Relaxed structures: In2Ga3P4As

In In2Ga3P4As, every Ga atom was replaced by B or Al. Each began in the structure of In2Ga3P4As, and the atoms and the lattice relaxed within its symmetry.

In2Ga3P4As (R3m), relaxed in r2SCAN-L (VASP):
{"group": "R3m", "cell": {"a": 4.011, "c": 49.562}, "sites": [["As", "3a", 0, 0, 0.6444], ["Ga", "3a", 0, 0, 0.1994], ["Ga", "3a", 0, 0, 0.5952], ["Ga", "3a", 0, 0, 0.8035], ["In", "3a", 0, 0, 0.4035], ["In", "3a", 0, 0, 0.9995], ["P", "3a", 0, 0, 0.0508], ["P", "3a", 0, 0, 0.2471], ["P", "3a", 0, 0, 0.4552], ["P", "3a", 0, 0, 0.8512]]}

In2Ga3P4As (R3m), relaxed in HSE06 (our DFT code):
{"group": "R3m", "cell": {"a": 4.011, "c": 49.478}, "sites": [["As", "3a", 0, 0, 0.3552], ["Ga", "3a", 0, 0, 0.1968], ["Ga", "3a", 0, 0, 0.4046], ["Ga", "3a", 0, 0, 0.8006], ["In", "3a", 0, 0, 0.0004], ["In", "3a", 0, 0, 0.5966], ["P", "3a", 0, 0, 0.1489], ["P", "3a", 0, 0, 0.545], ["P", "3a", 0, 0, 0.7527], ["P", "3a", 0, 0, 0.9492]]}

In2Ga3P4As (R3m), relaxed in HSE12s (our DFT code):
{"group": "R3m", "cell": {"a": 4.007, "c": 49.422}, "sites": [["As", "3a", 0, 0, 0.3551], ["Ga", "3a", 0, 0, 0.1968], ["Ga", "3a", 0, 0, 0.4046], ["Ga", "3a", 0, 0, 0.8006], ["In", "3a", 0, 0, 0.0004], ["In", "3a", 0, 0, 0.5967], ["P", "3a", 0, 0, 0.1489], ["P", "3a", 0, 0, 0.5451], ["P", "3a", 0, 0, 0.7527], ["P", "3a", 0, 0, 0.9492]]}

In2Ga3P4As (R3m), relaxed in LDA (CP2K):
{"group": "R3m", "cell": {"a": 3.967, "c": 48.975}, "sites": [["As", "3a", 0, 0, 0.3554], ["Ga", "3a", 0, 0, 0.1967], ["Ga", "3a", 0, 0, 0.4048], ["Ga", "3a", 0, 0, 0.8007], ["In", "3a", 0, 0, 0.0003], ["In", "3a", 0, 0, 0.5964], ["P", "3a", 0, 0, 0.1488], ["P", "3a", 0, 0, 0.5448], ["P", "3a", 0, 0, 0.7528], ["P", "3a", 0, 0, 0.9491]]}

In2B3P4As (R3m), unstable to distortion according to a learned potential, relaxed in PBEsol (our DFT code):
{"group": "R3m", "cell": {"a": 3.196, "c": 54.103}, "sites": [["As", "3a", 0, 0, 0.3823], ["B", "3a", 0, 0, 0.1839], ["B", "3a", 0, 0, 0.4208], ["B", "3a", 0, 0, 0.8022], ["In", "3a", 0, 0, 0.577], ["In", "3a", 0, 0, 0.9964], ["P", "3a", 0, 0, 0.1475], ["P", "3a", 0, 0, 0.5287], ["P", "3a", 0, 0, 0.7658], ["P", "3a", 0, 0, 0.9455]]}

In2B3P4As (R3m), unstable to distortion according to a learned potential, relaxed in HSE06 (our DFT code):
{"group": "R3m", "cell": {"a": 3.254, "c": 53.855}, "sites": [["As", "3a", 0, 0, 0.6173], ["B", "3a", 0, 0, 0.197], ["B", "3a", 0, 0, 0.5785], ["B", "3a", 0, 0, 0.8153], ["In", "3a", 0, 0, 0.0045], ["In", "3a", 0, 0, 0.4228], ["P", "3a", 0, 0, 0.0589], ["P", "3a", 0, 0, 0.2336], ["P", "3a", 0, 0, 0.4703], ["P", "3a", 0, 0, 0.8519]]}

In2B3P4As (R3m), unstable to distortion according to a learned potential, relaxed in HSE12s (our DFT code):
{"group": "R3m", "cell": {"a": 3.251, "c": 53.794}, "sites": [["As", "3a", 0, 0, 0.3828], ["B", "3a", 0, 0, 0.1847], ["B", "3a", 0, 0, 0.4215], ["B", "3a", 0, 0, 0.803], ["In", "3a", 0, 0, 0.5772], ["In", "3a", 0, 0, 0.9954], ["P", "3a", 0, 0, 0.1482], ["P", "3a", 0, 0, 0.5297], ["P", "3a", 0, 0, 0.7664], ["P", "3a", 0, 0, 0.9411]]}

In2B3P4As (R3m), unstable to distortion according to a learned potential, relaxed in LDA (CP2K):
{"group": "R3m", "cell": {"a": 3.174, "c": 53.753}, "sites": [["As", "3a", 0, 0, 0.3822], ["B", "3a", 0, 0, 0.1838], ["B", "3a", 0, 0, 0.4208], ["B", "3a", 0, 0, 0.8022], ["In", "3a", 0, 0, 0.577], ["In", "3a", 0, 0, 0.9966], ["P", "3a", 0, 0, 0.1474], ["P", "3a", 0, 0, 0.5286], ["P", "3a", 0, 0, 0.7658], ["P", "3a", 0, 0, 0.9456]]}

In2Al3P4As (R3m), relaxed in r2SCAN (our DFT code):
{"group": "R3m", "cell": {"a": 4.014, "c": 49.468}, "sites": [["Al", "3a", 0, 0, 0.1993], ["Al", "3a", 0, 0, 0.5954], ["Al", "3a", 0, 0, 0.8031], ["As", "3a", 0, 0, 0.6447], ["In", "3a", 0, 0, 0.4034], ["In", "3a", 0, 0, 0.9996], ["P", "3a", 0, 0, 0.0508], ["P", "3a", 0, 0, 0.2474], ["P", "3a", 0, 0, 0.4552], ["P", "3a", 0, 0, 0.8512]]}

In2Al3P4As (R3m), relaxed in PBEsol (our DFT code):
{"group": "R3m", "cell": {"a": 4.005, "c": 49.293}, "sites": [["Al", "3a", 0, 0, 0.197], ["Al", "3a", 0, 0, 0.4047], ["Al", "3a", 0, 0, 0.8008], ["As", "3a", 0, 0, 0.3552], ["In", "3a", 0, 0, 0.0003], ["In", "3a", 0, 0, 0.5966], ["P", "3a", 0, 0, 0.1489], ["P", "3a", 0, 0, 0.5449], ["P", "3a", 0, 0, 0.7526], ["P", "3a", 0, 0, 0.9491]]}

In2Al3P4As (R3m), relaxed in r2SCAN-L (VASP):
{"group": "R3m", "cell": {"a": 4.006, "c": 49.458}, "sites": [["Al", "3a", 0, 0, 0.1967], ["Al", "3a", 0, 0, 0.4049], ["Al", "3a", 0, 0, 0.8007], ["As", "3a", 0, 0, 0.3557], ["In", "3a", 0, 0, 0.0004], ["In", "3a", 0, 0, 0.5963], ["P", "3a", 0, 0, 0.1488], ["P", "3a", 0, 0, 0.5445], ["P", "3a", 0, 0, 0.7529], ["P", "3a", 0, 0, 0.9491]]}

In2Al3P4As (R3m), relaxed in HSE06 (our DFT code):
{"group": "R3m", "cell": {"a": 4.013, "c": 49.421}, "sites": [["Al", "3a", 0, 0, 0.1969], ["Al", "3a", 0, 0, 0.4047], ["Al", "3a", 0, 0, 0.8007], ["As", "3a", 0, 0, 0.3553], ["In", "3a", 0, 0, 0.0004], ["In", "3a", 0, 0, 0.5966], ["P", "3a", 0, 0, 0.1488], ["P", "3a", 0, 0, 0.5449], ["P", "3a", 0, 0, 0.7526], ["P", "3a", 0, 0, 0.9491]]}

In2Al3P4As (R3m), relaxed in HSE12s (our DFT code):
{"group": "R3m", "cell": {"a": 4.009, "c": 49.36}, "sites": [["Al", "3a", 0, 0, 0.1993], ["Al", "3a", 0, 0, 0.5954], ["Al", "3a", 0, 0, 0.8031], ["As", "3a", 0, 0, 0.6448], ["In", "3a", 0, 0, 0.4034], ["In", "3a", 0, 0, 0.9996], ["P", "3a", 0, 0, 0.0509], ["P", "3a", 0, 0, 0.2474], ["P", "3a", 0, 0, 0.4551], ["P", "3a", 0, 0, 0.8511]]}

In2Al3P4As (R3m), relaxed in LDA (CP2K):
{"group": "R3m", "cell": {"a": 3.978, "c": 48.973}, "sites": [["Al", "3a", 0, 0, 0.1992], ["Al", "3a", 0, 0, 0.5953], ["Al", "3a", 0, 0, 0.803], ["As", "3a", 0, 0, 0.6447], ["In", "3a", 0, 0, 0.4034], ["In", "3a", 0, 0, 0.9998], ["P", "3a", 0, 0, 0.0509], ["P", "3a", 0, 0, 0.2473], ["P", "3a", 0, 0, 0.4552], ["P", "3a", 0, 0, 0.8511]]}

In2Al3P4As (R3m), held on the lattice of In2Ga3P4As, relaxed in r2SCAN (our DFT code):
{"group": "R3m", "cell": {"a": 4.006, "c": 49.454}, "sites": [["Al", "3a", 0, 0, 0.1993], ["Al", "3a", 0, 0, 0.5954], ["Al", "3a", 0, 0, 0.8031], ["As", "3a", 0, 0, 0.6446], ["In", "3a", 0, 0, 0.4034], ["In", "3a", 0, 0, 0.9996], ["P", "3a", 0, 0, 0.0508], ["P", "3a", 0, 0, 0.2473], ["P", "3a", 0, 0, 0.4552], ["P", "3a", 0, 0, 0.8511]]}

In2Al3P4As (R3m), held on the lattice of In2Ga3P4As, relaxed in PBEsol (our DFT code):
{"group": "R3m", "cell": {"a": 3.993, "c": 49.283}, "sites": [["Al", "3a", 0, 0, 0.197], ["Al", "3a", 0, 0, 0.4047], ["Al", "3a", 0, 0, 0.8007], ["As", "3a", 0, 0, 0.3553], ["In", "3a", 0, 0, 0.0002], ["In", "3a", 0, 0, 0.5965], ["P", "3a", 0, 0, 0.1489], ["P", "3a", 0, 0, 0.5449], ["P", "3a", 0, 0, 0.7526], ["P", "3a", 0, 0, 0.9491]]}

In2Al3P4As (R3m), held on the lattice of In2Ga3P4As, relaxed in r2SCAN-L (VASP):
{"group": "R3m", "cell": {"a": 4.011, "c": 49.562}, "sites": [["Al", "3a", 0, 0, 0.1993], ["Al", "3a", 0, 0, 0.5951], ["Al", "3a", 0, 0, 0.8033], ["As", "3a", 0, 0, 0.6443], ["In", "3a", 0, 0, 0.4037], ["In", "3a", 0, 0, 0.9996], ["P", "3a", 0, 0, 0.0509], ["P", "3a", 0, 0, 0.2471], ["P", "3a", 0, 0, 0.4555], ["P", "3a", 0, 0, 0.8512]]}

In2Al3P4As (R3m), held on the lattice of In2Ga3P4As, relaxed in HSE06 (our DFT code):
{"group": "R3m", "cell": {"a": 4.011, "c": 49.478}, "sites": [["Al", "3a", 0, 0, 0.1969], ["Al", "3a", 0, 0, 0.4046], ["Al", "3a", 0, 0, 0.8007], ["As", "3a", 0, 0, 0.3553], ["In", "3a", 0, 0, 0.0004], ["In", "3a", 0, 0, 0.5966], ["P", "3a", 0, 0, 0.1489], ["P", "3a", 0, 0, 0.5449], ["P", "3a", 0, 0, 0.7527], ["P", "3a", 0, 0, 0.9492]]}

In2Al3P4As (R3m), held on the lattice of In2Ga3P4As, relaxed in HSE12s (our DFT code):
{"group": "R3m", "cell": {"a": 4.007, "c": 49.421}, "sites": [["Al", "3a", 0, 0, 0.1969], ["Al", "3a", 0, 0, 0.4046], ["Al", "3a", 0, 0, 0.8007], ["As", "3a", 0, 0, 0.3553], ["In", "3a", 0, 0, 0.0004], ["In", "3a", 0, 0, 0.5966], ["P", "3a", 0, 0, 0.1489], ["P", "3a", 0, 0, 0.5449], ["P", "3a", 0, 0, 0.7527], ["P", "3a", 0, 0, 0.9492]]}

In2Al3P4As (R3m), held on the lattice of In2Ga3P4As, relaxed in LDA (CP2K):
{"group": "R3m", "cell": {"a": 3.967, "c": 48.975}, "sites": [["Al", "3a", 0, 0, 0.1992], ["Al", "3a", 0, 0, 0.5953], ["Al", "3a", 0, 0, 0.803], ["As", "3a", 0, 0, 0.6447], ["In", "3a", 0, 0, 0.4035], ["In", "3a", 0, 0, 0.9998], ["P", "3a", 0, 0, 0.0509], ["P", "3a", 0, 0, 0.2473], ["P", "3a", 0, 0, 0.4552], ["P", "3a", 0, 0, 0.8511]]}
